Orthorhombic W4BC from first principles

This crystal was built from W2C (Pbcn) by making a 2 + 2 superlattice of C and B (100) planes.

Structure relaxed by r2SCAN in the program VASP. Relaxed separately: the machine-learned potential PET-MAD-S 1.6.

Computing times, on virtual CPUs of a shared Intel Xeon server
Method | k-points | One run
r2SCAN (VASP) | 7×6×4 | 5.3 min on 16 CPUs
OFR2 (VASP) | 7×6×4 | 3.6 min on 12 CPUs
MS2 (VASP) | 7×6×4 | 11 min on 4 CPUs
PET-MAD-S 1.6 | n/a | under 1 s on 1 CPU
One run is the wall time to compute the 24-atom cell from scratch, at fixed geometry with those k-points, plus any analysis of its bands, orbitals and charges, which differs between methods.

The formation energy's elemental references include diamond-cubic C. The density of states is a broadened average over interpolated bands, and can be 20% or more from the value at the Fermi level itself.

Formation energy (eV/atom): r2SCAN gives −0.066, PET-MAD-S 1.6 gives −0.084
Volume per atom (Å³): r2SCAN gives 12.76, PET-MAD-S 1.6 gives 12.71
Bulk modulus (GPa): PET-MAD-S 1.6 gives 307
Density of states within 0.4 eV of E_F (states/eV per atom): r2SCAN gives 0.43

It has no band gap in r2SCAN, and the states at the Fermi level are mainly W d.

At 0 K, PET-MAD-S 1.6 finds no imaginary vibration in a supercell of 48 atoms.

{"space_group": "Pca21 (No. 29)", "abc_angstrom": [6.12, 9.459, 5.288], "angles": [90, 90, 90], "sites": [["B", "4a", 0.3715, 0.6267, 0.2497], ["C", "4a", 0.3708, 0.1233, 0.2505], ["W", "4a", 0.1342, 0.4926, 0.424], ["W", "4a", 0.6285, 0.0047, 0.4195], ["W", "4a", 0.6305, 0.2413, 0.0784], ["W", "4a", 0.1331, 0.2532, 0.0779]]}